Relaxed structures from a DFT study of Sn on P's site in InP (F-43m)

They can include metastable forms and reference structures, such as a clean host or a free molecule. Learned potentials proposed many of the starting structures, and made any amorphous part.

A periodic cell (In27P26Sn, charge -1), relaxed in r2SCAN+rVV10:
54
Lattice="-8.8286 0 8.8286 0 8.8286 8.8286 -8.8286 8.8286 0" pbc="T T T"
In -5.881 2.95 2.944
In -8.831 5.895 2.948
In -11.766 8.827 2.946
In -0.078 3.018 3.023
In -5.825 8.765 2.998
P -4.41 4.422 4.414
P -7.355 7.333 4.438
P -10.333 10.295 4.449
In -8.823 2.943 5.903
In -2.94 2.954 5.882
In -5.889 5.898 5.879
In -14.71 8.827 5.89
In -8.829 8.827 5.879
P -7.344 4.444 7.328
P -13.202 10.295 7.318
P -10.293 7.346 7.36
P -4.409 7.358 7.352
P -7.356 10.298 7.354
P -10.298 13.247 7.356
In -5.795 3.019 8.745
In -11.753 2.944 8.83
In -14.708 5.895 8.823
In -8.823 5.874 8.831
In -2.937 5.898 8.828
In -11.774 8.827 8.823
In -5.881 8.831 8.824
In -0.059 8.762 8.769
In -8.829 11.777 8.826
P -10.327 4.445 10.308
P -13.214 7.331 10.298
P -7.354 7.354 10.3
Sn -16.182 10.33 10.296
P -10.301 10.299 10.299
P -4.409 10.299 10.302
P -7.354 13.245 10.3
P -13.206 13.276 10.293
P -10.325 16.157 10.302
In -11.772 5.899 11.765
In -8.83 8.831 11.773
In -11.785 11.774 11.771
In -14.715 14.704 11.768
P -10.302 7.358 13.247
P -7.353 10.298 13.245
P -10.294 13.229 13.244
P -13.243 16.175 13.242
P -13.221 10.291 13.262
P -16.19 13.274 13.274
In -8.824 5.897 14.716
In -11.771 8.848 14.712
In -14.713 11.773 14.698
In -11.768 14.709 14.714
P -10.317 10.289 16.165
P -13.24 13.229 16.187
P -16.183 16.159 16.159

A periodic cell (In27P26Sn, charge +1), relaxed in r2SCAN+rVV10:
54
Lattice="-8.8286 0 8.8286 0 8.8286 8.8286 -8.8286 8.8286 0" pbc="T T T"
In -2.955 5.885 2.96
In -5.79 8.736 3.047
P -4.412 4.372 4.41
P -7.356 7.305 4.44
P -10.257 10.292 4.377
In -11.768 5.885 5.884
In -5.861 5.886 5.868
In -0.024 5.886 5.896
In -8.797 8.831 5.882
In -2.941 8.816 5.883
In -11.771 11.767 5.884
In -5.862 11.751 5.896
P -7.404 4.466 7.305
P -10.32 7.394 7.337
P -4.41 7.335 7.355
P -13.282 10.294 7.397
P -7.343 10.29 7.36
P -10.297 13.201 7.358
In -5.807 3.208 8.742
In -0.092 8.736 8.722
In -8.845 5.944 8.81
In -2.928 5.885 8.804
In -5.877 8.82 8.824
In -8.816 11.756 8.837
In -2.945 11.75 8.809
In -5.883 14.701 8.828
In -11.777 8.834 8.856
P -10.339 4.456 10.254
P -13.218 7.309 10.299
P -7.354 7.356 10.3
Sn -16.182 10.265 10.3
P -10.296 10.292 10.309
P -4.412 10.292 10.29
P -7.353 13.228 10.298
P -10.321 16.134 10.298
P -13.196 13.29 10.35
In -2.934 8.833 11.74
In -5.865 5.948 11.791
In -8.831 8.823 11.774
In -11.762 11.752 11.789
In -5.894 11.756 11.759
In -8.823 14.701 11.767
In -8.903 3.203 11.863
P -10.299 7.335 13.241
P -7.364 10.292 13.241
P -10.3 13.239 13.245
P -13.206 10.281 13.276
P -16.13 13.292 13.295
P -13.216 16.225 13.266
In -5.914 8.832 14.718
In -8.844 11.753 14.704
P -10.33 10.278 16.148
P -13.232 13.238 16.184
P -16.183 16.129 16.157

A periodic cell (In27P26Sn, charge +1, atomic moments summing to 1.2 μB), relaxed in r2SCAN+rVV10:
54
Lattice="-8.8286 0 8.8286 0 8.8286 8.8286 -8.8286 8.8286 0" pbc="T T T"
In -5.889 5.898 0.015
In -8.807 5.897 2.936
In -2.949 5.888 2.951
In -0.161 3.101 3.089
In -5.739 8.779 3.094
P -4.416 4.402 4.41
P -7.347 7.342 4.436
P -10.323 10.259 4.445
In -2.94 2.971 5.884
In -11.765 5.887 5.886
In -5.875 5.888 5.877
In -0.008 5.886 5.893
In -8.807 8.822 5.907
In -2.942 8.787 5.883
In -5.871 11.766 5.913
P -7.385 4.432 7.319
P -13.211 10.26 7.328
P -4.417 7.339 7.366
P -10.298 7.352 7.357
P -7.349 10.296 7.366
P -10.289 13.229 7.366
In -5.742 3.099 8.662
In -0.156 8.777 8.662
In -8.823 5.902 8.829
In -2.932 5.888 8.819
In -11.75 8.823 8.846
In -5.883 8.826 8.829
In -8.817 11.767 8.838
In -2.971 11.77 8.817
P -10.331 4.432 10.268
P -13.22 7.344 10.308
P -7.354 7.353 10.299
Sn -16.178 10.276 10.306
P -10.288 10.294 10.304
P -4.417 10.295 10.296
P -7.352 13.242 10.301
P -13.214 13.25 10.326
P -10.309 16.174 10.302
In -5.889 5.9 11.767
In -8.825 8.826 11.77
In -2.963 8.824 11.758
In -11.741 11.765 11.781
In -5.889 11.768 11.763
P -10.289 7.339 13.236
P -7.356 10.295 13.234
P -10.29 13.263 13.232
P -13.239 16.174 13.242
P -13.174 10.32 13.307
P -16.157 13.251 13.272
In -5.896 8.823 14.688
In -8.836 11.769 14.681
P -10.364 10.326 16.117
P -13.248 13.264 16.192
P -16.181 16.171 16.169

A periodic cell (In27P26Sn, charge +3), relaxed in r2SCAN+rVV10:
54
Lattice="-8.8286 0 8.8286 0 8.8286 8.8286 -8.8286 8.8286 0" pbc="T T T"
In -5.902 5.898 0.033
In -8.789 5.904 2.923
In -2.958 5.886 2.955
In -0.22 3.137 3.126
In -5.688 8.807 3.151
P -4.415 4.39 4.409
P -7.346 7.355 4.428
P -10.318 10.224 4.443
In -2.938 2.975 5.888
In -11.767 5.896 5.886
In -5.867 5.883 5.874
In -2.939 8.738 5.885
In -8.793 8.819 5.933
In -8.834 14.708 5.897
In -5.869 11.76 5.952
P -7.415 4.418 7.318
P -13.216 10.225 7.334
P -10.3 7.348 7.357
P -4.426 7.324 7.383
P -7.348 10.291 7.383
P -10.283 13.219 7.37
In -5.706 3.137 8.604
In -0.212 8.808 8.598
In -8.817 5.922 8.835
In -5.885 8.826 8.842
In -8.81 11.767 8.845
In -3.011 11.773 8.816
In -11.751 14.711 8.816
In -11.727 8.822 8.859
P -10.33 4.419 10.241
P -13.236 7.362 10.306
P -7.352 7.353 10.302
Sn -16.172 10.218 10.31
P -10.274 10.291 10.304
P -4.429 10.298 10.299
P -13.222 13.219 10.346
P -7.351 13.238 10.303
P -10.289 16.197 10.306
In -2.988 8.825 11.748
In -5.896 5.902 11.759
In -8.819 8.824 11.766
In -11.703 11.761 11.783
In -5.894 11.77 11.761
P -10.274 7.321 13.225
P -7.357 10.293 13.223
P -10.288 13.294 13.221
P -13.242 16.164 13.236
P -13.139 10.35 13.342
P -16.137 13.218 13.262
In -8.842 11.771 14.637
In -5.904 8.82 14.661
P -10.401 10.365 16.081
P -13.256 13.29 16.194
P -16.174 16.19 16.187

A periodic cell (In27P26Sn, atomic moments summing to 0.6 μB), relaxed in r2SCAN+rVV10:
54
Lattice="-8.8286 0 8.8286 0 8.8286 8.8286 -8.8286 8.8286 0" pbc="T T T"
In -8.828 5.884 2.944
In -2.949 5.893 2.949
In -5.804 8.745 3.027
P -4.412 4.4 4.412
P -7.357 7.319 4.441
P -10.296 10.292 4.415
In -2.941 2.95 5.883
In -5.875 5.892 5.876
In -0.01 5.893 5.891
In -8.813 8.827 5.886
P -7.378 4.454 7.314
P -10.305 7.366 7.349
P -4.41 7.349 7.353
P -13.239 10.29 7.356
P -7.352 10.296 7.359
P -10.298 13.228 7.356
In -5.795 3.123 8.738
In -0.077 8.743 8.74
In -14.71 5.884 8.825
In -8.832 5.908 8.822
In -2.933 5.894 8.815
In -11.769 8.826 8.841
In -5.88 8.826 8.823
In -8.824 11.771 8.832
In -2.938 11.758 8.819
P -10.336 4.452 10.277
P -13.216 7.321 10.298
P -7.354 7.356 10.3
Sn -16.183 10.291 10.297
P -10.296 10.296 10.303
P -4.413 10.295 10.297
P -7.354 13.239 10.299
P -13.198 13.282 10.325
P -10.322 16.148 10.3
In -5.877 5.911 11.778
In -8.831 8.826 11.775
In -2.939 8.828 11.756
In -11.769 11.76 11.782
In -5.888 11.77 11.766
In -8.909 3.122 11.86
P -10.302 7.348 13.244
P -7.356 10.294 13.241
P -10.296 13.235 13.245
P -13.213 10.287 13.27
P -16.157 13.284 13.287
P -13.228 16.196 13.253
In -11.771 8.832 14.712
In -5.897 8.826 14.713
In -14.702 11.76 14.714
In -8.835 11.758 14.715
In -11.768 14.708 14.714
P -10.325 10.284 16.157
P -13.237 13.233 16.187
P -16.18 16.145 16.156

A periodic cell (In27P26Sn, charge +2, atomic moments summing to 0.6 μB), relaxed in r2SCAN+rVV10:
54
Lattice="-8.8286 0 8.8286 0 8.8286 8.8286 -8.8286 8.8286 0" pbc="T T T"
In -5.894 5.904 0.018
In -8.804 5.904 2.932
In -2.957 5.885 2.962
In -0.171 3.161 3.102
In -5.726 8.784 3.111
P -4.415 4.378 4.41
P -7.343 7.336 4.439
P -10.299 10.247 4.418
In -2.939 2.957 5.886
In -11.769 5.897 5.884
In -5.863 5.883 5.872
In -0.017 5.882 5.899
In -8.795 8.823 5.913
In -2.941 8.775 5.884
In -5.865 11.762 5.928
P -7.399 4.431 7.312
P -4.415 7.326 7.367
P -10.305 7.364 7.353
P -13.237 10.248 7.354
P -7.342 10.29 7.372
P -10.288 13.205 7.366
In -0.167 8.786 8.646
In -5.73 3.16 8.65
In -8.831 5.917 8.822
In -5.883 8.817 8.832
In -8.807 11.762 8.846
In -2.985 11.767 8.808
In -11.751 14.711 8.809
In -11.745 8.827 8.86
P -10.338 4.43 10.255
P -13.221 7.341 10.31
P -7.355 7.343 10.299
Sn -16.177 10.251 10.305
P -10.283 10.292 10.311
P -4.423 10.294 10.29
P -13.206 13.246 10.34
P -7.351 13.244 10.301
P -10.308 16.171 10.297
In -2.969 8.827 11.742
In -5.883 5.911 11.771
In -8.823 8.818 11.769
In -11.728 11.76 11.79
In -5.897 11.765 11.758
P -10.288 7.327 13.237
P -7.364 10.293 13.23
P -10.291 13.275 13.231
P -13.236 16.187 13.243
P -13.167 10.321 13.317
P -16.142 13.249 13.279
In -5.91 8.825 14.682
In -8.844 11.768 14.667
P -10.373 10.329 16.107
P -13.249 13.275 16.192
P -16.185 16.167 16.167

A periodic cell (In64P63Sn, charge +1), relaxed in r2SCAN+rVV10:
128
Lattice="-11.7714 0 11.7714 0 11.7714 11.7714 -11.7714 11.7714 0" pbc="T T T"
In -8.834 8.827 0.006
In -2.974 5.921 2.949
In -11.766 8.827 2.937
In -5.868 8.798 2.959
In -8.73 11.681 3.058
P -4.407 4.398 4.406
P -7.348 7.329 4.423
P -13.192 13.244 4.367
P -10.289 10.242 4.459
In -2.93 2.945 5.874
In -5.879 5.866 5.891
In -0.008 5.924 5.921
In -14.71 8.838 5.883
In -8.812 8.795 5.908
In -2.946 8.823 5.886
In -11.74 11.775 5.881
In -5.857 11.761 5.916
In -8.807 14.702 5.901
P -13.244 10.322 7.346
P -7.365 4.4 7.363
P -4.415 7.34 7.357
P -10.317 7.359 7.356
P -7.352 10.287 7.361
P -16.186 13.241 7.359
P -10.29 13.243 7.363
P -13.235 16.17 7.353
In -5.9 2.946 8.842
In -14.718 5.896 8.825
In -8.822 5.925 8.794
In -17.66 8.838 8.834
In -5.884 8.824 8.828
In -0.019 8.794 8.806
In -11.772 8.853 8.819
In -14.711 11.778 8.836
In -8.818 11.768 8.83
In -2.972 11.761 8.798
In -11.763 14.711 8.836
In -14.723 17.637 8.823
In -8.823 17.656 8.834
P -10.344 4.482 10.244
P -13.263 7.397 10.283
P -7.359 7.353 10.302
P -16.202 10.323 10.303
P -10.298 10.305 10.3
P -4.416 10.287 10.296
P -13.241 13.244 10.304
P -7.351 13.244 10.297
P -16.194 16.169 10.31
P -10.295 16.183 10.301
P -13.253 19.099 10.291
P -19.18 13.245 10.35
In -8.768 3.194 11.701
In -0.1 11.681 11.658
In -11.789 5.949 11.756
In -5.855 5.922 11.765
In -8.825 8.841 11.769
In -2.962 8.798 11.755
In -14.727 8.854 11.772
In -17.668 11.777 11.806
In -11.77 11.775 11.775
In -5.885 11.769 11.762
In -14.709 14.711 11.781
In -8.826 14.711 11.77
In -2.952 14.701 11.753
In -11.771 17.651 11.773
In -5.888 17.655 11.767
P -13.29 4.474 13.204
P -16.187 7.359 13.227
P -10.3 7.372 13.245
P -13.245 10.306 13.247
P -7.354 10.306 13.242
Sn -22.071 13.192 13.243
P -10.3 13.244 13.244
P -4.417 13.243 13.234
P -13.243 16.184 13.248
P -7.356 16.183 13.239
P -10.3 19.119 13.243
P -13.279 22.019 13.229
P -19.094 10.249 13.258
P -16.183 13.244 13.254
P -19.08 16.248 13.286
P -16.184 19.13 13.261
In -8.811 5.951 14.734
In -11.775 8.842 14.719
In -5.873 8.855 14.716
In -14.716 11.77 14.726
In -8.831 11.775 14.713
In -2.932 11.777 14.681
In -17.648 14.702 14.735
In -11.774 14.712 14.717
In -5.891 14.711 14.706
In -14.711 17.656 14.721
In -8.829 17.651 14.714
In -11.831 3.192 14.79
P -13.242 7.352 16.185
P -16.185 10.287 16.191
P -10.302 10.306 16.189
P -19.078 13.231 16.239
P -13.248 13.244 16.192
P -7.359 13.244 16.184
P -16.186 16.193 16.193
P -10.304 16.184 16.186
P -22.026 16.253 16.245
P -13.244 19.132 16.187
P -19.107 19.17 16.208
P -16.168 22.095 16.186
In -8.828 8.854 17.67
In -11.782 11.769 17.658
In -5.89 11.778 17.652
In -14.718 14.719 17.66
In -8.838 14.711 17.651
In -17.652 17.668 17.664
In -11.777 17.657 17.653
P -13.249 10.286 19.126
P -16.186 13.248 19.129
P -10.31 13.243 19.126
P -19.12 16.193 19.134
P -13.25 16.194 19.127
P -22.054 19.13 19.131
P -16.185 19.145 19.131
P -19.127 22.094 19.144
In -8.861 11.776 20.608
In -17.652 14.718 20.6
In -11.792 14.703 20.588
P -13.293 13.231 22.019
P -22.083 22.012 22.028
P -16.184 16.192 22.067
P -19.127 19.131 22.073

A periodic cell (In64P63Sn, atomic moments summing to 0.6 μB), relaxed in r2SCAN+rVV10:
128
Lattice="-11.7714 0 11.7714 0 11.7714 11.7714 -11.7714 11.7714 0" pbc="T T T"
In -8.83 5.891 2.942
In -2.977 5.922 2.946
In -11.77 8.836 2.94
In -5.862 8.801 2.951
In -8.741 11.685 3.037
P -4.412 4.409 4.412
P -7.351 7.347 4.421
P -13.237 13.253 4.41
P -10.286 10.247 4.458
In -2.95 2.944 5.892
In -5.883 5.879 5.888
In -0.006 5.924 5.921
In -14.71 8.83 5.883
In -8.821 8.8 5.911
In -2.945 8.828 5.886
In -11.754 11.771 5.875
In -5.856 11.768 5.915
In -8.817 14.704 5.887
P -13.241 10.311 7.348
P -7.359 4.409 7.358
P -10.322 7.36 7.354
P -4.415 7.351 7.357
P -7.352 10.292 7.358
P -16.185 13.225 7.357
P -10.298 13.242 7.357
P -13.241 16.18 7.356
In -5.879 2.944 8.82
In -14.716 5.887 8.827
In -8.825 5.923 8.793
In -2.948 5.878 8.825
In -17.66 8.83 8.832
In -11.776 8.84 8.825
In -5.885 8.828 8.827
In -0.01 8.799 8.802
In -14.709 11.769 8.835
In -8.824 11.771 8.825
In -2.974 11.767 8.798
In -11.766 14.716 8.831
P -10.316 4.473 10.242
P -13.25 7.37 10.293
P -7.356 7.356 10.299
P -16.196 10.311 10.303
P -10.299 10.303 10.298
P -4.415 10.292 10.295
P -13.24 13.246 10.303
P -7.355 13.241 10.298
P -19.133 13.252 10.304
P -16.188 16.18 10.303
P -10.298 16.188 10.303
P -13.25 19.117 10.293
In -8.754 3.128 11.692
In -0.087 11.684 11.674
In -11.778 5.908 11.766
In -5.852 5.922 11.767
In -20.602 8.835 11.773
In -14.719 8.84 11.767
In -8.827 8.834 11.77
In -2.967 8.801 11.762
In -17.67 11.771 11.791
In -11.77 11.774 11.773
In -5.881 11.771 11.766
In -14.712 14.716 11.777
In -8.827 14.715 11.77
In -2.941 14.702 11.76
In -11.771 17.663 11.772
P -13.297 4.47 13.228
P -16.189 7.36 13.221
P -10.3 7.362 13.243
P -13.245 10.303 13.245
P -7.354 10.303 13.242
Sn -22.073 13.22 13.242
P -16.186 13.243 13.245
P -10.3 13.245 13.243
P -4.413 13.242 13.242
P -13.24 16.188 13.245
P -7.359 16.188 13.242
P -10.3 19.131 13.243
P -13.282 22.021 13.227
P -19.089 10.25 13.259
P -19.073 16.243 13.26
P -16.182 19.131 13.266
In -8.822 5.911 14.722
In -11.774 8.834 14.716
In -5.881 8.842 14.719
In -14.719 11.772 14.72
In -8.83 11.774 14.713
In -2.929 11.772 14.695
In -17.658 14.703 14.727
In -11.773 14.715 14.716
In -5.888 14.716 14.708
In -14.713 17.655 14.722
In -11.843 3.128 14.794
P -13.245 7.356 16.187
P -16.186 10.293 16.191
P -10.301 10.303 16.188
P -19.081 13.226 16.235
P -13.245 13.241 16.188
P -7.359 13.245 16.184
P -22.054 16.247 16.246
P -16.186 16.184 16.188
P -10.301 16.188 16.183
P -19.119 19.144 16.195
P -13.24 19.128 16.184
P -16.173 22.083 16.185
In -8.823 8.841 17.662
In -11.777 11.771 17.661
In -5.891 11.769 17.651
In -14.715 14.718 17.659
In -8.835 14.716 17.655
In -17.654 17.66 17.66
In -11.778 17.655 17.656
P -13.249 10.292 19.127
P -10.301 13.242 19.129
P -16.186 13.257 19.128
P -19.126 16.185 19.129
P -13.244 16.184 19.13
P -22.048 19.131 19.132
P -16.184 19.134 19.13
P -19.128 22.082 19.14
In -8.847 11.771 20.611
In -17.655 14.718 20.6
In -11.783 14.702 20.601
In -20.593 17.656 20.602
P -13.291 13.224 22.022
P -22.085 22.016 22.026
P -16.183 16.184 22.071
P -19.13 19.128 22.074
In -17.658 17.655 23.536

A periodic cell (In64P63Sn, charge +2, atomic moments summing to 0.6 μB), relaxed in r2SCAN+rVV10:
128
Lattice="-11.7714 0 11.7714 0 11.7714 11.7714 -11.7714 11.7714 0" pbc="T T T"
In -8.838 8.847 0.017
In -8.829 5.891 2.943
In -11.754 8.847 2.934
In -2.979 5.918 2.953
In -5.867 8.812 2.962
In -0.154 3.136 3.084
In -8.68 11.725 3.104
P -4.415 4.401 4.409
P -7.351 7.346 4.421
P -13.25 13.215 4.425
P -10.284 10.274 4.451
In -2.958 2.958 5.903
In -5.883 5.881 5.888
In -0.011 5.913 5.918
In -14.712 8.841 5.884
In -8.809 8.809 5.91
In -2.941 8.819 5.885
In -11.745 11.772 5.908
In -5.84 11.754 5.933
In -8.811 14.711 5.924
P -7.362 4.402 7.355
P -4.412 7.344 7.359
P -10.314 7.361 7.355
P -13.243 10.308 7.357
P -7.349 10.291 7.369
P -16.185 13.222 7.358
P -10.291 13.244 7.374
P -13.236 16.172 7.362
In -5.87 2.959 8.813
In -14.721 5.9 8.822
In -8.818 5.919 8.792
In -17.66 8.841 8.831
In -11.771 8.842 8.829
In -5.885 8.819 8.833
In -0.017 8.813 8.809
In -14.704 11.774 8.842
In -8.819 11.769 8.84
In -2.99 11.755 8.78
In -11.763 14.715 8.846
In -5.891 14.723 8.833
In -14.715 17.654 8.829
In -8.827 17.668 8.844
P -10.335 4.453 10.252
P -7.361 7.345 10.307
P -13.254 7.374 10.291
P -16.189 10.309 10.303
P -10.299 10.3 10.302
P -4.421 10.294 10.298
P -19.12 13.216 10.292
P -13.237 13.242 10.307
P -7.358 13.249 10.301
P -16.182 16.172 10.308
P -10.296 16.192 10.306
P -13.244 19.118 10.298
In -8.695 3.135 11.613
In -0.161 11.732 11.6
In -11.778 5.928 11.765
In -5.854 5.912 11.762
In -14.715 8.843 11.772
In -8.827 8.838 11.77
In -2.958 8.815 11.754
In -17.64 11.773 11.8
In -11.766 11.773 11.777
In -5.897 11.771 11.764
In -14.698 14.715 11.781
In -8.83 14.719 11.775
In -2.985 14.717 11.754
In -11.768 17.661 11.775
In -5.902 17.67 11.769
P -13.285 4.449 13.209
P -16.19 7.362 13.229
P -10.301 7.364 13.242
P -13.241 10.3 13.244
P -7.359 10.3 13.242
Sn -22.066 13.205 13.248
P -10.3 13.245 13.244
P -4.429 13.246 13.235
P -13.238 16.192 13.247
P -7.361 16.193 13.24
P -10.299 19.133 13.244
P -13.263 22.059 13.233
P -19.1 10.281 13.261
P -16.171 13.245 13.252
P -19.096 16.208 13.272
P -16.181 19.132 13.257
In -8.827 5.922 14.716
In -11.774 8.838 14.715
In -5.888 8.841 14.714
In -14.704 11.769 14.723
In -8.834 11.774 14.709
In -2.964 11.776 14.69
In -17.622 14.71 14.733
In -11.768 14.719 14.713
In -5.902 14.717 14.707
In -14.698 17.668 14.717
P -13.237 7.345 16.181
P -16.176 10.292 16.192
P -10.301 10.3 16.183
P -13.242 13.249 16.185
P -7.362 13.243 16.18
P -22.041 16.212 16.223
P -16.175 16.207 16.19
P -10.303 16.193 16.182
P -19.121 19.14 16.192
P -13.236 19.152 16.179
P -16.184 22.078 16.183
P -19.045 13.261 16.272
In -11.779 11.77 17.646
In -5.896 11.774 17.644
In -8.835 14.718 17.641
In -11.773 17.671 17.642
In -8.829 8.84 17.654
In -14.711 14.723 17.651
In -17.653 17.67 17.662
P -13.246 10.293 19.12
P -10.308 13.246 19.113
P -16.186 13.266 19.129
P -19.123 16.207 19.141
P -13.251 16.209 19.112
P -22.058 19.131 19.131
P -16.187 19.146 19.128
P -19.129 22.077 19.127
In -8.851 11.775 20.576
In -11.789 14.718 20.556
P -13.33 13.272 21.983
P -22.08 22.055 22.045
P -16.201 16.209 22.064
P -19.136 19.152 22.078

A periodic cell (In64P63Sn, charge -1), relaxed in r2SCAN+rVV10:
128
Lattice="-11.7714 0 11.7714 0 11.7714 11.7714 -11.7714 11.7714 0" pbc="T T T"
In -5.882 2.943 2.943
In -8.83 5.891 2.941
In -11.773 8.84 2.944
In -14.705 11.772 2.944
In -0.079 3.016 3.022
In -8.764 11.701 3.006
P -4.418 4.419 4.417
P -7.356 7.358 4.415
P -10.295 10.263 4.452
P -13.288 13.248 4.459
In -8.829 2.943 5.889
In -2.963 2.947 5.905
In -11.775 5.885 5.889
In -5.888 5.89 5.883
In -8.831 8.816 5.9
In -11.773 11.772 5.875
P -7.354 4.419 7.353
P -10.306 7.359 7.355
P -4.415 7.361 7.356
P -13.243 10.297 7.358
P -7.355 10.3 7.356
P -16.185 13.235 7.357
P -10.302 13.242 7.354
P -13.246 16.19 7.36
In -11.766 2.94 8.845
In -5.865 2.947 8.807
In -14.712 5.882 8.831
In -8.83 5.908 8.809
In -2.941 5.89 8.829
In -11.776 8.827 8.829
In -5.888 8.836 8.829
In -20.599 11.772 8.839
In -14.715 11.767 8.827
In -8.83 11.774 8.824
In -11.772 14.715 8.825
P -10.288 4.455 10.261
P -13.239 7.353 10.303
P -7.354 7.361 10.296
P -16.184 10.297 10.299
P -10.3 10.299 10.299
P -4.415 10.299 10.297
P -19.082 13.248 10.254
P -13.244 13.242 10.299
P -7.357 13.242 10.3
P -16.182 16.19 10.296
P -10.301 16.186 10.299
P -13.245 19.129 10.298
In -8.747 3.017 11.693
In -0.067 11.698 11.706
In -14.699 2.941 11.776
In -17.655 5.886 11.767
In -11.767 5.872 11.775
In -5.866 5.909 11.771
In -20.6 8.84 11.77
In -14.713 8.827 11.767
In -8.829 8.827 11.772
In -2.96 8.814 11.772
In -17.667 11.772 11.77
In -11.772 11.772 11.77
In -5.882 11.774 11.773
In -14.718 14.715 11.771
In -8.828 14.717 11.77
In -11.771 17.663 11.772
P -16.187 7.359 13.236
P -10.299 7.355 13.243
P -19.09 10.262 13.247
P -13.243 10.299 13.243
P -7.356 10.299 13.244
P -16.189 13.242 13.241
P -10.3 13.243 13.243
P -4.411 13.242 13.245
Sn -22.072 13.259 13.24
P -19.087 16.229 13.233
P -13.244 16.186 13.242
P -7.356 16.186 13.244
P -10.3 19.132 13.243
P -13.283 22.032 13.238
P -13.283 4.456 13.253
P -16.185 19.13 13.25
In -14.734 5.908 14.713
In -17.642 8.816 14.712
In -11.771 8.826 14.714
In -14.719 11.774 14.713
In -8.828 11.772 14.715
In -17.673 14.713 14.71
In -11.773 14.717 14.715
In -20.604 17.644 14.711
In -14.717 17.657 14.718
In -17.658 20.598 14.719
P -13.247 7.361 16.189
P -16.186 10.3 16.188
P -10.3 10.299 16.187
P -19.096 13.234 16.219
P -13.243 13.242 16.186
P -7.356 13.242 16.187
P -22.082 16.228 16.226
P -16.187 16.18 16.183
P -10.299 16.186 16.187
P -19.131 19.124 16.184
P -13.242 19.124 16.186
P -16.187 22.068 16.187
In -20.605 14.712 17.641
In -11.771 5.908 17.676
In -14.713 8.836 17.655
In -17.643 11.779 17.671
In -11.77 11.774 17.661
In -14.715 14.719 17.659
In -17.659 17.654 17.655
In -20.595 20.599 17.656
In -14.715 20.597 17.659
In -17.657 23.538 17.658
P -13.246 10.3 19.128
P -16.186 13.248 19.128
P -10.298 13.242 19.132
P -19.132 16.181 19.127
P -13.238 16.18 19.132
P -22.065 19.13 19.13
P -16.185 19.12 19.13
P -19.128 22.069 19.128
In -11.77 8.815 20.583
In -14.73 11.779 20.584
In -17.656 14.719 20.599
In -20.597 17.657 20.597
In -17.656 20.597 20.599
P -13.277 13.233 22.038
P -22.077 22.033 22.032
P -16.184 16.18 22.075
P -19.129 19.124 22.072

A periodic cell (In64P63Sn, charge +1), relaxed in r2SCAN+rVV10:
128
Lattice="-11.7714 0 11.7714 0 11.7714 11.7714 -11.7714 11.7714 0" pbc="T T T"
In -2.942 2.954 0.015
In -2.935 0.027 2.943
In -5.884 2.946 2.944
In -0.086 3.072 3.032
In -2.974 5.921 2.957
In -5.856 8.79 2.956
In -8.693 11.631 3.02
P -4.422 4.421 4.42
P -7.362 7.35 4.418
P -10.309 10.278 4.439
P -13.279 13.268 4.452
In -5.882 0.007 5.88
In -2.962 2.957 5.907
In -5.889 5.878 5.89
In -0.013 5.922 5.92
In -14.713 8.841 5.885
In -8.819 8.807 5.904
In -2.949 8.828 5.892
In -11.772 11.798 5.881
In -5.871 11.761 5.907
In -8.843 14.726 5.887
P -13.239 10.316 7.349
P -7.368 4.415 7.362
P -10.321 7.363 7.359
P -4.419 7.352 7.363
P -7.361 10.299 7.364
P -16.184 13.238 7.357
P -10.297 13.249 7.36
P -13.247 16.193 7.367
In -5.857 2.954 8.801
In -14.717 5.9 8.83
In -8.822 5.911 8.811
In -17.658 8.838 8.829
In -11.777 8.849 8.83
In -5.884 8.823 8.829
In -0.011 8.79 8.799
In -14.709 11.778 8.828
In -8.828 11.778 8.832
In -2.961 11.761 8.815
In -11.772 14.717 8.83
In -14.717 17.65 8.833
In -8.823 17.652 8.829
P -10.322 4.454 10.282
P -13.246 7.375 10.297
P -7.364 7.365 10.308
P -16.183 10.31 10.294
P -10.301 10.31 10.302
P -4.418 10.3 10.304
P -19.087 13.238 10.259
P -13.242 13.247 10.301
P -7.353 13.247 10.298
P -16.191 16.187 10.311
P -10.296 16.183 10.299
P -13.245 19.122 10.305
In -8.698 3.057 11.639
In -0.072 11.632 11.634
In -11.786 5.912 11.788
In -5.868 5.911 11.767
In -14.717 8.844 11.77
In -8.833 8.843 11.777
In -2.958 8.808 11.763
In -17.646 11.776 11.774
In -11.773 11.778 11.775
In -5.886 11.778 11.772
In -14.711 14.712 11.775
In -8.827 14.712 11.772
In -11.77 17.644 11.771
In -5.884 17.652 11.768
In -8.824 20.573 11.768
P -16.187 7.362 13.226
P -10.305 7.376 13.248
P -19.075 10.242 13.226
P -13.245 10.307 13.245
P -7.357 10.31 13.244
P -16.186 13.246 13.248
P -10.3 13.246 13.244
P -4.414 13.25 13.241
P -13.244 16.183 13.247
P -7.353 16.183 13.24
P -10.299 19.118 13.243
P -13.295 4.479 13.253
Sn -22.082 13.257 13.255
P -19.111 16.225 13.264
P -16.186 19.135 13.264
P -13.264 22.051 13.252
In -8.844 5.912 14.73
In -11.779 8.839 14.723
In -5.885 8.849 14.72
In -14.715 11.771 14.72
In -8.83 11.777 14.716
In -17.648 14.715 14.717
In -11.773 14.709 14.716
In -8.827 17.644 14.714
In -14.71 17.653 14.72
In -11.767 20.584 14.711
P -13.251 7.37 16.195
P -16.19 10.3 16.191
P -10.301 10.307 16.188
P -13.248 13.245 16.191
P -7.356 13.247 16.185
P -19.112 13.252 16.211
P -16.19 16.194 16.192
P -10.304 16.183 16.188
P -22.08 16.251 16.241
P -19.124 19.146 16.189
P -13.247 19.132 16.19
P -16.175 22.087 16.182
In -8.826 8.844 17.659
In -11.776 11.771 17.657
In -14.713 14.722 17.656
In -8.831 14.712 17.653
In -17.658 17.672 17.66
In -11.776 17.654 17.653
P -13.246 10.3 19.133
P -10.305 13.246 19.128
P -16.187 13.258 19.131
P -19.124 16.189 19.123
P -13.249 16.195 19.132
P -22.052 19.133 19.131
P -16.184 19.143 19.128
P -19.121 22.081 19.124
In -8.829 11.776 20.587
In -17.659 14.724 20.604
In -11.774 14.715 20.59
P -22.052 22.013 22.016
P -13.266 13.252 22.054
P -16.178 16.189 22.069
P -19.118 19.12 22.063
